Relaxed structures: SiGeO4

Films of SiGeO4 with (010) faces were cut to different thicknesses. Each has the bulk's composition, and bare surfaces. Indices refer to the conventional cell of the ordered crystal (Cmmm). On the tetragonal axes of the simpler crystal in which Ge and Si aren't told apart, (010) is of the type {110}. The in-plane lattice was held at the bulk's, and all atoms relaxed.

The (010) surface of SiGeO4 (Cmmm), 6.1 Å film, relaxed in PBEsol (VASP):
12
Lattice="6.0621 0 0 0 2.785 0 0 0 18.3436" pbc="T T F"
O 3.031 1.392 6.372
Si 3.031 0 7.329
O 1.181 0 7.487
O 4.881 0 7.487
Ge 0 1.392 7.879
O 3.031 1.392 8.675
O 0 1.392 9.668
Ge 3.031 1.392 10.465
O 1.85 0 10.856
O 4.212 0 10.856
Si 0 0 11.015
O 0 1.392 11.971

The (010) surface of SiGeO4 (Cmmm), 9.2 Å film, relaxed in PBEsol (VASP):
18
Lattice="6.0621 0 0 0 2.785 0 0 0 21.4082" pbc="T T F"
O 3.031 1.392 6.487
O 1.174 0 7.475
Si 3.031 0 7.471
O 4.888 0 7.475
Ge 0 1.392 7.755
O 3.031 1.392 8.786
O 0 1.392 9.57
Si 0 0 10.704
O 1.763 0 10.704
O 4.299 0 10.704
Ge 3.031 1.392 10.704
O 0 1.392 11.838
O 3.031 1.392 12.623
Ge 0 1.392 13.654
O 1.174 0 13.934
Si 3.031 0 13.937
O 4.888 0 13.934
O 3.031 1.392 14.921

The (010) surface of SiGeO4 (Cmmm), 12.3 Å film, relaxed in PBEsol (VASP):
24
Lattice="6.0621 0 0 0 2.785 0 0 0 24.4728" pbc="T T F"
O 3.031 1.392 6.422
Si 3.031 0 7.399
O 1.175 0 7.475
O 4.887 0 7.475
Ge 0 1.392 7.798
O 3.031 1.392 8.718
O 0 1.392 9.608
Ge 3.031 1.392 10.579
O 1.789 0 10.697
O 4.273 0 10.697
Si 0 0 10.8
O 0 1.392 11.89
O 3.031 1.392 12.582
Si 3.031 0 13.673
O 1.242 0 13.776
O 4.82 0 13.776
Ge 0 1.392 13.893
O 3.031 1.392 14.865
O 0 1.392 15.755
Ge 3.031 1.392 16.675
O 1.856 0 16.998
O 4.206 0 16.998
Si 0 0 17.074
O 0 1.392 18.051
